Crystal record: Mg6CdZn (I4/mmm)

Mg6CdZn was derived from Mg6AuZn (I4/mmm) by replacing Au by Cd.

How was it computed?
r2SCAN: meta-GGA DFT (our DFT code), gave the structure
PBEsol: plane-wave DFT (our DFT code), relaxed for itself
PET-OMat-S: machine-learned potential, relaxed for itself

Computing times, on virtual CPUs of a shared AMD EPYC server
Method | k-points | One run
r2SCAN (our DFT code) | 9×9×9 | 72 s on 1 CPU
PBEsol (our DFT code) | 9×9×9 | 38 s on 1 CPU
mBEEF (VASP) | 9×9×9 | not given
LAK (VASP) | 9×9×9 | not given
HSE06 (our DFT code) | 7×7×7 | 62 s on 8 CPUs
PET-OMat-S | n/a | under 1 s on 1 CPU
One run is the wall time to compute the 8-atom cell from scratch, at fixed geometry with those k-points, plus any analysis of its bands, orbitals and charges, which differs between methods.

The resistivity is only the part that phonons cause in a perfect, ordered crystal, by the Boltzmann equation with harmonic phonons and no thermal expansion. In tests, half of 74 compounds measured 1.1 to 2 times r2SCAN's value, or 1.2 to 2.1 times PBEsol's, in part from their defects. A quarter measured more, carbides often several times as much, and a few about a third less than was computed. The mean over directions is the inverse of the mean conductivity, and is near a polycrystal's value.

Where are the atoms?
data_Mg6CdZn
_symmetry_space_group_name_H-M 'I4/mmm'
_symmetry_Int_Tables_number 139
_cell_length_a 4.515
_cell_length_b 4.515
_cell_length_c 16.479
_cell_angle_alpha 90
_cell_angle_beta 90
_cell_angle_gamma 90
loop_
_atom_site_label
_atom_site_fract_x
_atom_site_fract_y
_atom_site_fract_z
Mg1 0 0 0.2502
Mg2 0 0.5 0.114
Zn1 0 0 0.5
Cd1 0 0 0

What does the calculation predict?
Property | Method and value
Formation energy (eV/atom) | r2SCAN gives −0.019, PBEsol gives −0.026, PET-OMat-S gives −0.029
Volume per atom (Å³) | r2SCAN gives 21.00, PBEsol gives 20.85, PET-OMat-S gives 21.43
Resistivity from phonons at 300 K (mean over directions), in μΩ cm | r2SCAN gives 5.38, PBEsol gives 5.20
Bulk modulus (GPa) | PET-OMat-S gives 36

It has no band gap in r2SCAN. It has none in HSE06 either.

What is known of its stability?
At 0 K, r2SCAN finds no imaginary vibration in a supercell of 216 atoms.